Relaxed structures: InBr2

In InBr2, one In atom in 16 (4-fold site) was replaced by Ga or Pb. All runs used one cell of 48 atoms, in which the atoms and the lattice relaxed.

InBr2 (Pnna), relaxed in r2SCAN (our DFT code):
{"group": "Pnna", "cell": {"a": 7.982, "b": 10.406, "c": 10.527}, "sites": [["Br", "8e", 0.0029, 0.5462, 0.8181], ["Br", "8e", 0.1567, 0.6892, 0.4529], ["In", "4c", 0.25, 0, 0.1803], ["In", "4d", 0.1733, 0.25, 0.75]]}

InBr2 (Pnna), relaxed in PBEsol (our DFT code):
{"group": "Pnna", "cell": {"a": 7.841, "b": 10.212, "c": 10.343}, "sites": [["Br", "8e", 0.0075, 0.5461, 0.8192], ["Br", "8e", 0.1549, 0.6931, 0.4548], ["In", "4c", 0.25, 0, 0.1794], ["In", "4d", 0.171, 0.25, 0.75]]}

InBr2 (Pnna), relaxed in LDA (CP2K):
{"group": "Pnna", "cell": {"a": 7.739, "b": 9.907, "c": 10.117}, "sites": [["Br", "8e", 0.0074, 0.5491, 0.8243], ["Br", "8e", 0.1475, 0.6965, 0.4578], ["In", "4c", 0.25, 0, 0.179], ["In", "4d", 0.1761, 0.25, 0.75]]}

Ga substituting for In (4-fold site) in InBr2 (Pnna), 1 in 16, relaxed in r2SCAN (our DFT code):
{"group": "C2", "cell": {"a": 15.919, "b": 21.011, "c": 13.074, "beta": 127.35}, "sites": [["Br", "4c", 0.0464, 0.9021, 0.176], ["Br", "4c", 0.048, 0.3994, 0.1895], ["Br", "4c", 0.1005, 0.214, 0.955], ["Br", "4c", 0.1008, 0.7163, 0.955], ["Br", "4c", 0.1026, 0.7847, 0.4522], ["Br", "4c", 0.1039, 0.2844, 0.4541], ["Br", "4c", 0.1065, 0.601, 0.3064], ["Br", "4c", 0.1107, 0.1036, 0.3163], ["Br", "4c", 0.1402, 0.0294, 0.0484], ["Br", "4c", 0.1415, 0.6487, 0.6889], ["Br", "4c", 0.1416, 0.1485, 0.689], ["Br", "4c", 0.1453, 0.9658, 0.5456], ["Br", "4c", 0.1456, 0.4663, 0.5437], ["Br", "4c", 0.1506, 0.5344, 0.0462], ["Br", "4c", 0.1966, 0.3495, 0.8052], ["Br", "4c", 0.2029, 0.8522, 0.8136], ["Ga", "2a", 0, 0.9648, 0], ["In", "2a", 0, 0.4663, 0], ["In", "2b", 0, 0.2152, 0.5], ["In", "2b", 0, 0.7157, 0.5], ["In", "4c", 0.0837, 0.9998, 0.7532], ["In", "4c", 0.087, 0.4993, 0.7499], ["In", "4c", 0.1635, 0.2501, 0.2508], ["In", "4c", 0.1643, 0.7499, 0.2491], ["In", "4c", 0.248, 0.2843, 0.9978], ["In", "4c", 0.249, 0.5354, 0.4968]]}

Ga substituting for In (4-fold site) in InBr2 (Pnna), 1 in 16, relaxed in PBEsol (our DFT code):
{"group": "C2", "cell": {"a": 15.63, "b": 20.661, "c": 12.832, "beta": 127.38}, "sites": [["Br", "4c", 0.0475, 0.1509, 0.1798], ["Br", "4c", 0.049, 0.6484, 0.1934], ["Br", "4c", 0.0981, 0.4635, 0.9548], ["Br", "4c", 0.0982, 0.9657, 0.9544], ["Br", "4c", 0.1035, 0.8519, 0.302], ["Br", "4c", 0.105, 0.0351, 0.4522], ["Br", "4c", 0.1061, 0.535, 0.4541], ["Br", "4c", 0.1077, 0.3547, 0.3129], ["Br", "4c", 0.1427, 0.2799, 0.0485], ["Br", "4c", 0.143, 0.2152, 0.5458], ["Br", "4c", 0.1435, 0.716, 0.5439], ["Br", "4c", 0.1444, 0.8977, 0.6928], ["Br", "4c", 0.1445, 0.3974, 0.6928], ["Br", "4c", 0.1533, 0.7848, 0.0466], ["Br", "4c", 0.1957, 0.6005, 0.8016], ["Br", "4c", 0.2016, 0.103, 0.8093], ["Ga", "2a", 0, 0.2142, 0], ["In", "2a", 0, 0.7158, 0], ["In", "2b", 0, 0.4647, 0.5], ["In", "2b", 0, 0.9651, 0.5], ["In", "4c", 0.0834, 0.2499, 0.7529], ["In", "4c", 0.0868, 0.7495, 0.7503], ["In", "4c", 0.1643, 0.5003, 0.2506], ["In", "4c", 0.1648, 0, 0.2492], ["In", "4c", 0.2481, 0.5347, 0.998], ["In", "4c", 0.2491, 0.7859, 0.4965]]}

Ga substituting for In (4-fold site) in InBr2 (Pnna), 1 in 16, relaxed in LDA (CP2K):
{"group": "C2", "cell": {"a": 15.433, "b": 20.176, "c": 12.521, "beta": 127.88}, "sites": [["Br", "4c", 0.0457, 0.8994, 0.1833], ["Br", "4c", 0.0466, 0.3967, 0.1965], ["Br", "4c", 0.0967, 0.2102, 0.9521], ["Br", "4c", 0.0974, 0.7136, 0.9515], ["Br", "4c", 0.0975, 0.6035, 0.299], ["Br", "4c", 0.102, 0.1066, 0.3102], ["Br", "4c", 0.1021, 0.7882, 0.4478], ["Br", "4c", 0.1045, 0.2875, 0.451], ["Br", "4c", 0.1444, 0.0321, 0.0526], ["Br", "4c", 0.1446, 0.9625, 0.5485], ["Br", "4c", 0.1453, 0.4631, 0.5469], ["Br", "4c", 0.1503, 0.1457, 0.6959], ["Br", "4c", 0.1504, 0.646, 0.6958], ["Br", "4c", 0.1547, 0.5375, 0.0497], ["Br", "4c", 0.1963, 0.3517, 0.7964], ["Br", "4c", 0.2049, 0.8551, 0.8073], ["Ga", "2a", 0, 0.9639, 0], ["In", "2a", 0, 0.4657, 0], ["In", "2b", 0, 0.2144, 0.5], ["In", "2b", 0, 0.7149, 0.5], ["In", "4c", 0.0859, 0.9997, 0.7529], ["In", "4c", 0.0901, 0.4995, 0.7508], ["In", "4c", 0.1619, 0.2505, 0.2509], ["In", "4c", 0.1621, 0.7504, 0.2491], ["In", "4c", 0.2468, 0.2849, 0.9969], ["In", "4c", 0.249, 0.5362, 0.4965]]}

Pb substituting for In (4-fold site) in InBr2 (Pnna), 1 in 16, relaxed in r2SCAN (our DFT code):
{"group": "C2", "cell": {"a": 16.413, "b": 20.747, "c": 13.084, "beta": 128.59}, "sites": [["Br", "4c", 0.0274, 0.1513, 0.1751], ["Br", "4c", 0.0534, 0.6439, 0.1964], ["Br", "4c", 0.0963, 0.3426, 0.268], ["Br", "4c", 0.0982, 0.0389, 0.451], ["Br", "4c", 0.0988, 0.4681, 0.9592], ["Br", "4c", 0.1023, 0.9644, 0.9488], ["Br", "4c", 0.1055, 0.5272, 0.4584], ["Br", "4c", 0.128, 0.2277, 0.5297], ["Br", "4c", 0.1294, 0.8585, 0.3418], ["Br", "4c", 0.1383, 0.3959, 0.7015], ["Br", "4c", 0.1407, 0.9, 0.6904], ["Br", "4c", 0.1442, 0.7814, 0.0514], ["Br", "4c", 0.1645, 0.7094, 0.5637], ["Br", "4c", 0.1903, 0.2841, 0.0321], ["Br", "4c", 0.1946, 0.5997, 0.8063], ["Br", "4c", 0.2044, 0.1033, 0.8112], ["In", "2a", 0, 0.7092, 0], ["In", "2b", 0, 0.4586, 0.5], ["In", "2b", 0, 0.9687, 0.5], ["In", "4c", 0.0796, 0.7537, 0.7509], ["In", "4c", 0.0901, 0.2337, 0.7713], ["In", "4c", 0.163, 0.0098, 0.2473], ["In", "4c", 0.1667, 0.4996, 0.2564], ["In", "4c", 0.2378, 0.2825, 0.4791], ["In", "4c", 0.2482, 0.5316, 0.9994], ["Pb", "2a", 0, 0.2488, 0]]}

Pb substituting for In (4-fold site) in InBr2 (Pnna), 1 in 16, relaxed in PBEsol (our DFT code):
{"group": "C2", "cell": {"a": 15.959, "b": 20.369, "c": 12.817, "beta": 128.32}, "sites": [["Br", "4c", 0.0413, 0.1475, 0.1917], ["Br", "4c", 0.0449, 0.6405, 0.1948], ["Br", "4c", 0.0961, 0.3426, 0.2695], ["Br", "4c", 0.0967, 0.4665, 0.9563], ["Br", "4c", 0.0984, 0.964, 0.9501], ["Br", "4c", 0.1029, 0.0385, 0.4541], ["Br", "4c", 0.1073, 0.5295, 0.4557], ["Br", "4c", 0.1186, 0.8609, 0.3358], ["Br", "4c", 0.1425, 0.3949, 0.7012], ["Br", "4c", 0.1443, 0.8979, 0.6955], ["Br", "4c", 0.1447, 0.714, 0.5584], ["Br", "4c", 0.1496, 0.2201, 0.5467], ["Br", "4c", 0.1499, 0.7813, 0.0597], ["Br", "4c", 0.1914, 0.2846, 0.037], ["Br", "4c", 0.1975, 0.6021, 0.8047], ["Br", "4c", 0.2025, 0.1023, 0.8042], ["In", "2a", 0, 0.7073, 0], ["In", "2b", 0, 0.4604, 0.5], ["In", "2b", 0, 0.9664, 0.5], ["In", "4c", 0.0793, 0.7555, 0.7544], ["In", "4c", 0.0857, 0.2422, 0.7583], ["In", "4c", 0.1591, 0.0104, 0.246], ["In", "4c", 0.1682, 0.5006, 0.2518], ["In", "4c", 0.2463, 0.2832, 0.4812], ["In", "4c", 0.2495, 0.5333, 0], ["Pb", "2a", 0, 0.2409, 0]]}

Pb substituting for In (4-fold site) in InBr2 (Pnna), 1 in 16, relaxed in LDA (CP2K):
{"group": "C2", "cell": {"a": 15.74, "b": 19.87, "c": 12.583, "beta": 128.68}, "sites": [["Br", "4c", 0.0362, 0.1471, 0.1903], ["Br", "4c", 0.0478, 0.6396, 0.2011], ["Br", "4c", 0.091, 0.3448, 0.2717], ["Br", "4c", 0.0939, 0.4662, 0.9546], ["Br", "4c", 0.0963, 0.9601, 0.9467], ["Br", "4c", 0.1018, 0.0404, 0.4505], ["Br", "4c", 0.1082, 0.531, 0.4553], ["Br", "4c", 0.114, 0.8621, 0.3292], ["Br", "4c", 0.1475, 0.2181, 0.5502], ["Br", "4c", 0.1478, 0.3944, 0.7066], ["Br", "4c", 0.1488, 0.8963, 0.6983], ["Br", "4c", 0.1494, 0.7109, 0.5613], ["Br", "4c", 0.1507, 0.7829, 0.0614], ["Br", "4c", 0.189, 0.2904, 0.0341], ["Br", "4c", 0.1997, 0.6031, 0.8044], ["Br", "4c", 0.2028, 0.1033, 0.7987], ["In", "2a", 0, 0.7059, 0], ["In", "2b", 0, 0.46, 0.5], ["In", "2b", 0, 0.9662, 0.5], ["In", "4c", 0.0799, 0.7533, 0.7523], ["In", "4c", 0.0885, 0.2436, 0.7573], ["In", "4c", 0.1565, 0.0103, 0.2437], ["In", "4c", 0.1672, 0.4986, 0.2542], ["In", "4c", 0.2461, 0.2832, 0.4852], ["In", "4c", 0.2484, 0.033, 0.9966], ["Pb", "2a", 0, 0.2424, 0]]}
